Crystal record: TaAg5 (P-62m)

TaAg5 was derived from TaAu5 (P-62m) by replacing Au by Ag.

VASP relaxed the cell in r2SCAN, with PBE PAW potentials (Ag, Ta_pv), a 500 eV cutoff, Gaussian smearing of 0.1 eV. That geometry also served for the hybrid HSE06 (VASP). A copy was also relaxed with PBEsol (VASP) and the machine-learned potential PET-OMat-S.

Computing times, on virtual CPUs of a shared Intel Xeon server
Method | k-points | One run
r2SCAN (VASP) | 10×10×8 | not given
r2SCAN (GPAW) | 10×10×8 | 2.3 min on 8 CPUs
PBEsol (VASP) | 10×10×8 | not given
revTPSS (VASP) | 10×10×8 | not given
HSE06 (VASP) | 8×8×8 | not given
PET-OMat-S | n/a | under 1 s on 1 CPU
One run is the wall time to compute the 6-atom cell from scratch, at fixed geometry with those k-points, plus any analysis of its bands, orbitals and charges, which differs between methods. HSE06 (VASP) takes its exact exchange from every second k-point along each axis.

HSE06 tends to make a metal's bands too wide and its moments too large, so a GGA is often nearer to measurement. The density of states is a broadened average over interpolated bands, and can be 20% or more from the value at the Fermi level itself.

The crystal is hexagonal (P-62m). Its primitive cell in JSON:
{"lattice_angstrom": [[4.9492, 0.0, 0.0], [-2.4746, 4.2861, 0.0], [0.0, 0.0, 4.8513]], "species": ["Ta", "Ag", "Ag", "Ag", "Ag", "Ag"], "fractional": [[0.0, 0.0, 0.0], [0.3333, 0.6667, 0.0], [0.6667, 0.3333, 0.0], [0.3268, 0.0, 0.5], [0.6732, 0.6732, 0.5], [0.0, 0.3268, 0.5]]}

Formation energy (eV/atom): r2SCAN gives 0.304, PBEsol gives 0.241, PET-OMat-S gives 0.256
Volume per atom (Å³): r2SCAN gives 17.15, PBEsol gives 16.62, PET-OMat-S gives 17.48
Bulk modulus (GPa): PET-OMat-S gives 114
Density of states at E_F (states/eV per atom): r2SCAN gives 0.39, HSE06 gives 0.31, PBEsol gives 0.42

It has no band gap in r2SCAN, and the states at the Fermi level are mainly Ta d and Ag d. It has none in HSE06 either.

At 0 K, PET-OMat-S finds no imaginary vibration in a supercell of 48 atoms. In r2SCAN it is unstable against its elements.